Relaxed structures: In7GaSe6S2

In In7GaSe6S2, one In atom in 21 (site 2 of 7) was replaced by Cd or Pb. All runs used one cell of 48 atoms, in which the atoms and the lattice relaxed.

In7GaSe6S2 (P3m1), relaxed in r2SCAN+rVV10:
{"group": "P3m1", "cell": {"a": 3.946, "c": 33.369}, "sites": [["Ga", "1a", 0, 0, 0.1668], ["In", "1a", 0, 0, 0.0884], ["In", "1a", 0, 0, 0.5828], ["In", "1a", 0, 0, 0.6666], ["In", "1c", "2/3", "1/3", 0.3342], ["In", "1c", "2/3", "1/3", 0.4175], ["In", "1c", "2/3", "1/3", 0.8319], ["In", "1c", "2/3", "1/3", 0.9152], ["S", "1c", "2/3", "1/3", 0.5491], ["S", "1c", "2/3", "1/3", 0.7002], ["Se", "1a", 0, 0, 0.2949], ["Se", "1a", 0, 0, 0.4567], ["Se", "1a", 0, 0, 0.7927], ["Se", "1a", 0, 0, 0.9544], ["Se", "1c", "2/3", "1/3", 0.0493], ["Se", "1c", "2/3", "1/3", 0.1992]]}

Cd substituting for In (site 2 of 7) in In7GaSe6S2 (P3m1), 1 in 21, spin-polarized, relaxed in r2SCAN+D3(BJ):
{"group": "P31m", "cell": {"a": 6.864, "c": 33.056}, "sites": [["Cd", "1a", 0, 0, 0.5786], ["Ga", "1a", 0, 0, 0.1675], ["Ga", "2b", "1/3", "2/3", 0.1675], ["In", "1a", 0, 0, 0.0884], ["In", "1a", 0, 0, 0.664], ["In", "2b", "1/3", "2/3", 0.0884], ["In", "2b", "1/3", "2/3", 0.5821], ["In", "2b", "1/3", "2/3", 0.6664], ["In", "3c", 0, 0.3332, 0.4196], ["In", "3c", 0, 0.3333, 0.3354], ["In", "3c", 0, 0.3334, 0.8303], ["In", "3c", 0, 0.3335, 0.9145], ["S", "3c", 0, 0.3319, 0.6998], ["S", "3c", 0, 0.3428, 0.5496], ["Se", "1a", 0, 0, 0.296], ["Se", "1a", 0, 0, 0.4584], ["Se", "1a", 0, 0, 0.7914], ["Se", "1a", 0, 0, 0.9536], ["Se", "2b", "1/3", "2/3", 0.296], ["Se", "2b", "1/3", "2/3", 0.4584], ["Se", "2b", "1/3", "2/3", 0.7912], ["Se", "2b", "1/3", "2/3", 0.9537], ["Se", "3c", 0, 0.3333, 0.1998], ["Se", "3c", 0, "1/3", 0.0493]]}

Cd substituting for In (site 2 of 7) in In7GaSe6S2 (P3m1), 1 in 21, spin-polarized, relaxed in rVV10:
{"group": "P31m", "cell": {"a": 7.009, "c": 33.015}, "sites": [["Cd", "1a", 0, 0, 0.4224], ["Ga", "1a", 0, 0, 0.8318], ["Ga", "2b", "1/3", "2/3", 0.8318], ["In", "1a", 0, 0, 0.3361], ["In", "1a", 0, 0, 0.9126], ["In", "2b", "1/3", "2/3", 0.3322], ["In", "2b", "1/3", "2/3", 0.4182], ["In", "2b", "1/3", "2/3", 0.9126], ["In", "3c", 0, 0.6666, 0.5798], ["In", "3c", 0, 0.6666, 0.0846], ["In", "3c", 0, 0.6667, 0.6657], ["In", "3c", 0, 0.6669, 0.1704], ["S", "3c", 0, 0.6566, 0.4514], ["S", "3c", 0, 0.6678, 0.2987], ["Se", "1a", 0, 0, 0.0445], ["Se", "1a", 0, 0, 0.2102], ["Se", "1a", 0, 0, 0.5402], ["Se", "1a", 0, 0, 0.7058], ["Se", "2b", "1/3", "2/3", 0.0445], ["Se", "2b", "1/3", "2/3", 0.2102], ["Se", "2b", "1/3", "2/3", 0.5402], ["Se", "2b", "1/3", "2/3", 0.7058], ["Se", "3c", 0, 0.6667, 0.9525], ["Se", "3c", 0, 0.6667, 0.7986]]}

Cd substituting for In (site 2 of 7) in In7GaSe6S2 (P3m1), 1 in 21, spin-polarized, relaxed in r2SCAN+rVV10:
{"group": "P31m", "cell": {"a": 6.859, "c": 33.021}, "sites": [["Cd", "1a", 0, 0, 0.4213], ["Ga", "1a", 0, 0, 0.8325], ["Ga", "2b", "1/3", "2/3", 0.8325], ["In", "1a", 0, 0, 0.336], ["In", "1a", 0, 0, 0.9117], ["In", "2b", "1/3", "2/3", 0.3335], ["In", "2b", "1/3", "2/3", 0.4179], ["In", "2b", "1/3", "2/3", 0.9117], ["In", "3c", 0, 0.6665, 0.0855], ["In", "3c", 0, 0.6666, 0.1698], ["In", "3c", 0, 0.6668, 0.6647], ["In", "3c", 0, 0.6668, 0.5804], ["S", "3c", 0, 0.6573, 0.4506], ["S", "3c", 0, 0.6681, 0.3], ["Se", "1a", 0, 0, 0.0461], ["Se", "1a", 0, 0, 0.2088], ["Se", "1a", 0, 0, 0.5414], ["Se", "1a", 0, 0, 0.7042], ["Se", "2b", "1/3", "2/3", 0.0461], ["Se", "2b", "1/3", "2/3", 0.209], ["Se", "2b", "1/3", "2/3", 0.5414], ["Se", "2b", "1/3", "2/3", 0.7042], ["Se", "3c", 0, 0.6667, 0.8001], ["Se", "3c", 0, 0.6667, 0.9509]]}

Pb substituting for In (site 2 of 7) in In7GaSe6S2 (P3m1), 1 in 21, spin-polarized, relaxed in r2SCAN+D3(BJ):
{"group": "P31m", "cell": {"a": 6.872, "c": 33.425}, "sites": [["Ga", "1a", 0, 0, 0.8333], ["Ga", "2b", "1/3", "2/3", "5/6"], ["In", "1a", 0, 0, 0.3268], ["In", "1a", 0, 0, 0.9116], ["In", "2b", "1/3", "2/3", 0.3332], ["In", "2b", "1/3", "2/3", 0.417], ["In", "2b", "1/3", "2/3", 0.9116], ["In", "3c", 0, 0.6665, 0.1673], ["In", "3c", 0, 0.6669, 0.084], ["In", "3c", 0, 0.6675, 0.5835], ["In", "3c", 0, 0.6678, 0.6667], ["Pb", "1a", 0, 0, 0.4205], ["S", "3c", 0, 0.6386, 0.4531], ["S", "3c", 0, 0.6566, 0.2981], ["Se", "1a", 0, 0, 0.0453], ["Se", "1a", 0, 0, 0.206], ["Se", "1a", 0, 0, 0.5444], ["Se", "1a", 0, 0, 0.7058], ["Se", "2b", "1/3", "2/3", 0.0454], ["Se", "2b", "1/3", "2/3", 0.2059], ["Se", "2b", "1/3", "2/3", 0.5451], ["Se", "2b", "1/3", "2/3", 0.7053], ["Se", "3c", 0, 0.6666, 0.8014], ["Se", "3c", 0, 0.6667, 0.9502]]}

Pb substituting for In (site 2 of 7) in In7GaSe6S2 (P3m1), 1 in 21, spin-polarized, relaxed in rVV10 (doubtful):
{"group": "P31m", "cell": {"a": 7.029, "c": 33.232}, "sites": [["Ga", "1a", 0, 0, 0.8324], ["Ga", "2b", "1/3", "2/3", 0.8324], ["In", "1a", 0, 0, 0.3266], ["In", "1a", 0, 0, 0.9127], ["In", "2b", "1/3", "2/3", 0.332], ["In", "2b", "1/3", "2/3", 0.4174], ["In", "2b", "1/3", "2/3", 0.9127], ["In", "3c", 0, 0.6662, 0.1686], ["In", "3c", 0, 0.6668, 0.0833], ["In", "3c", 0, 0.6674, 0.5822], ["In", "3c", 0, 0.6678, 0.6675], ["Pb", "1a", 0, 0, 0.4218], ["S", "3c", 0, 0.6393, 0.4541], ["S", "3c", 0, 0.6572, 0.2968], ["Se", "1a", 0, 0, 0.0437], ["Se", "1a", 0, 0, 0.2081], ["Se", "1a", 0, 0, 0.5422], ["Se", "1a", 0, 0, 0.7075], ["Se", "2b", "1/3", "2/3", 0.0438], ["Se", "2b", "1/3", "2/3", 0.2082], ["Se", "2b", "1/3", "2/3", 0.543], ["Se", "2b", "1/3", "2/3", 0.7069], ["Se", "3c", 0, 0.6666, 0.7995], ["Se", "3c", 0, 0.6667, 0.9522]]}

Pb substituting for In (site 2 of 7) in In7GaSe6S2 (P3m1), 1 in 21, spin-polarized, relaxed in r2SCAN+rVV10:
{"group": "P31m", "cell": {"a": 6.867, "c": 33.381}, "sites": [["Ga", "1a", 0, 0, 0.8333], ["Ga", "2b", "1/3", "2/3", 0.8333], ["In", "1a", 0, 0, 0.3268], ["In", "1a", 0, 0, 0.9117], ["In", "2b", "1/3", "2/3", 0.3332], ["In", "2b", "1/3", "2/3", 0.417], ["In", "2b", "1/3", "2/3", 0.9117], ["In", "3c", 0, 0.6666, 0.1673], ["In", "3c", 0, 0.667, 0.0839], ["In", "3c", 0, 0.6676, 0.5834], ["In", "3c", 0, 0.6678, 0.6668], ["Pb", "1a", 0, 0, 0.4206], ["S", "3c", 0, 0.6386, 0.4533], ["S", "3c", 0, 0.6567, 0.2978], ["Se", "1a", 0, 0, 0.045], ["Se", "1a", 0, 0, 0.2062], ["Se", "1a", 0, 0, 0.5441], ["Se", "1a", 0, 0, 0.7061], ["Se", "2b", "1/3", "2/3", 0.0451], ["Se", "2b", "1/3", "2/3", 0.2061], ["Se", "2b", "1/3", "2/3", 0.5449], ["Se", "2b", "1/3", "2/3", 0.7055], ["Se", "3c", 0, 0.6666, 0.8012], ["Se", "3c", 0, 0.6667, 0.9505]]}
